Crystal record: PrAg2Ga2 (I4/mmm)

This crystal was derived from LaAg2Si2 (I4/mmm) by replacing Si by Ga, then replacing La by Pr.

We optimised the atoms and lattice with plane-wave PBEsol in VASP, keeping the symmetry. We then ran PBEsol+U+SOC (VASP; U = 6 eV on Pr f, U = 6 eV on Eu f) on the result. For comparison we relaxed it with the machine-learned potential PET-OMat-S and BEEF-vdW (VASP).

Computing times, on virtual CPUs of a shared AMD EPYC server
Method | k-points | One run
PBEsol (VASP) | 9×9×9 | 3.2 min on 4 CPUs
PBEsol+U+SOC (VASP) | 9×9×9 | 36 min on 8 CPUs
BEEF-vdW (VASP) | 9×9×9 | 3.7 min on 12 CPUs
PET-OMat-S | n/a | under 1 s on 1 CPU
One run is the wall time to compute the 5-atom cell from scratch, at fixed geometry with those k-points, plus any analysis of its bands, orbitals and charges, which differs between methods.

PBEsol: Without U the 4f levels lie too near the Fermi level. PBEsol+U+SOC: An open 4f shell can settle in one of several states; the spins' axis needn't be the easy one; the orbital moments and any gap depend on which of an open shell's states the run finds, which needn't be the lowest. BEEF-vdW: Without U the 4f levels lie too near the Fermi level. BEEF-vdW is a GGA with nonlocal correlation for dispersion forces, fitted with surface chemistry in mind. The density of states is a broadened average over interpolated bands, and can be 20% or more from the value at the Fermi level itself. The spins were started parallel, and another order may lie lower.

Property | PBEsol | PBEsol+U+SOC | PET-OMat-S | BEEF-vdW
Formation energy (eV/atom) | −0.358 | n/a | −0.404 | −0.285
Spin moment per atom (μB) | 0.47 | 0.42 | n/a | 0.51
Volume per atom (Å³) | 19.75 | n/a | 21.06 | 21.67
Bulk modulus (GPa) | n/a | n/a | 74 | n/a
Density of states at E_F (states/eV per atom) | 2.24 | 0.58 | n/a | 3.29

It has no band gap in PBEsol, and the states at the Fermi level are mainly Pr f.

At 0 K, PET-OMat-S finds no imaginary vibration in a supercell of 40 atoms.

The crystal is tetragonal (I4/mmm). Its primitive cell in extended XYZ format, in Å:
5
Lattice="0 -4.3174 0 -4.3174 0 0 2.1587 -2.1587 -5.2973" pbc="T T T"
Ga -2.159 -2.159 -1.208
Ga 0 -4.317 -4.089
Ag -2.159 -4.317 -2.649
Ag 0 -2.159 -2.649
Pr 0 0 0